Ti12AlIn3N4 (Im-3m)

Ti12AlIn3N4 was built from Ti3AlN (Pm-3m) by replacing 75% of the Al by In in an ordered pattern.

How was it computed?
Structure relaxed by PBE in the program VASP. Relaxed separately: the machine-learned potential MACE-MPA-0.

Computing times, on virtual CPUs of a shared server
Method | k-points | One run
PBE (VASP) | 5×5×5 | 91 s on 4 CPUs
MACE-MPA-0 | n/a | under 1 s on 1 CPU
One run is the wall time to compute the 20-atom cell from scratch, at fixed geometry with those k-points, plus any analysis of its bands, orbitals and charges, which differs between methods.

The density of states is a broadened average over interpolated bands, and can be 20% or more from the value at the Fermi level itself.

Where are the atoms?
The crystal is cubic (Im-3m). Its primitive cell in fractional coordinates:
a, b, c = 7.246, 7.246, 7.246 Å; α, β, γ = 109.47°, 109.47°, 109.47°
N 0.5 0 0
N 0.5 0.5 0.5
N 0 0 0.5
N 0 0.5 0
In 0 0 0
In 0 0.5 0.5
In 0.5 0.5 0
Al 0.5 0 0.5
Ti 0.2531 0.7531 0.0062
Ti 0.2531 0.2469 0.5
Ti 0.7469 0.7531 0.5
Ti 0.7469 0.2469 0.9938
Ti 0.2531 0 0.7469
Ti 0.2531 0.5062 0.2531
Ti 0.7469 0 0.2531
Ti 0.7469 0.4938 0.7469
Ti 0.5 0.2469 0.2531
Ti 0.5 0.7531 0.7469
Ti 0.9938 0.2469 0.7469
Ti 0.0062 0.7531 0.2531

What does the calculation predict?
Formation energy (eV/atom): PBE gives −0.890, MACE-MPA-0 gives −0.939
Volume per atom (Å³): PBE gives 14.64, MACE-MPA-0 gives 14.70
Bulk modulus (GPa): MACE-MPA-0 gives 128
Density of states within 0.4 eV of E_F (states/eV per atom): PBE gives 1.02

It has no band gap in PBE, and the states at the Fermi level are mainly Ti d.

What is known of its stability?
At 0 K, MACE-MPA-0 finds no imaginary vibration at the zone centre.